Relaxed structures: Nb5Mn

A uniaxial stress strained Nb5Mn along [100]. Positive strain is tensile. The atoms and the rest of the lattice relaxed, so that the only stress is the imposed one.

Nb5Mn (P4/mmm), relaxed in PBEsol (GPAW):
{"group": "P4/mmm", "cell": {"a": 3.173, "c": 9.678}, "sites": [["Mn", "1d", 0.5, 0.5, 0.5], ["Nb", "1a", 0, 0, 0], ["Nb", "2g", 0, 0, 0.3474], ["Nb", "2h", 0.5, 0.5, 0.1714]]}

Nb5Mn (P4/mmm), -1% uniaxial strain along [100], relaxed in r2SCAN (VASP):
{"group": "Pmmm", "cell": {"a": 3.164, "b": 3.211, "c": 9.845}, "sites": [["Mn", "1h", 0.5, 0.5, 0.5], ["Nb", "1a", 0, 0, 0], ["Nb", "2q", 0, 0, 0.3489], ["Nb", "2t", 0.5, 0.5, 0.171]]}

Nb5Mn (P4/mmm), -1% uniaxial strain along [100], relaxed in PBEsol (GPAW):
{"group": "Pmmm", "cell": {"a": 3.141, "b": 3.187, "c": 9.705}, "sites": [["Mn", "1h", 0.5, 0.5, 0.5], ["Nb", "1a", 0, 0, 0], ["Nb", "2q", 0, 0, 0.3476], ["Nb", "2t", 0.5, 0.5, 0.1714]]}

Nb5Mn (P4/mmm), +1% uniaxial strain along [100], relaxed in r2SCAN (VASP):
{"group": "Pmmm", "cell": {"a": 3.182, "b": 3.228, "c": 9.795}, "sites": [["Mn", "1h", 0.5, 0.5, 0.5], ["Nb", "1a", 0, 0, 0], ["Nb", "2q", 0, 0, 0.3485], ["Nb", "2t", 0.5, 0.5, 0.1709]]}

Nb5Mn (P4/mmm), +1% uniaxial strain along [100], relaxed in PBEsol (GPAW):
{"group": "Pmmm", "cell": {"a": 3.159, "b": 3.205, "c": 9.652}, "sites": [["Mn", "1h", 0.5, 0.5, 0.5], ["Nb", "1a", 0, 0, 0], ["Nb", "2q", 0, 0, 0.3472], ["Nb", "2t", 0.5, 0.5, 0.1714]]}

Nb5Mn (P4/mmm), +2% uniaxial strain along [100], relaxed in r2SCAN (VASP):
{"group": "Pmmm", "cell": {"a": 3.169, "b": 3.26, "c": 9.77}, "sites": [["Mn", "1h", 0.5, 0.5, 0.5], ["Nb", "1a", 0, 0, 0], ["Nb", "2q", 0, 0, 0.3484], ["Nb", "2t", 0.5, 0.5, 0.171]]}

Nb5Mn (P4/mmm), +2% uniaxial strain along [100], relaxed in PBEsol (GPAW):
{"group": "Pmmm", "cell": {"a": 3.147, "b": 3.236, "c": 9.625}, "sites": [["Mn", "1h", 0.5, 0.5, 0.5], ["Nb", "1a", 0, 0, 0], ["Nb", "2q", 0, 0, 0.3471], ["Nb", "2t", 0.5, 0.5, 0.1715]]}

Nb5Mn (P4/mmm), +2% uniaxial strain along [100], other dimensions held, relaxed in r2SCAN (VASP):
{"group": "Pmmm", "cell": {"a": 3.196, "b": 3.26, "c": 9.822}, "sites": [["Mn", "1h", 0.5, 0.5, 0.5], ["Nb", "1a", 0, 0, 0], ["Nb", "2q", 0, 0, 0.3485], ["Nb", "2t", 0.5, 0.5, 0.1709]]}

Nb5Mn (P4/mmm), +2% uniaxial strain along [100], other dimensions held, relaxed in PBEsol (GPAW):
{"group": "Pmmm", "cell": {"a": 3.173, "b": 3.236, "c": 9.678}, "sites": [["Mn", "1h", 0.5, 0.5, 0.5], ["Nb", "1a", 0, 0, 0], ["Nb", "2q", 0, 0, 0.3472], ["Nb", "2t", 0.5, 0.5, 0.1715]]}
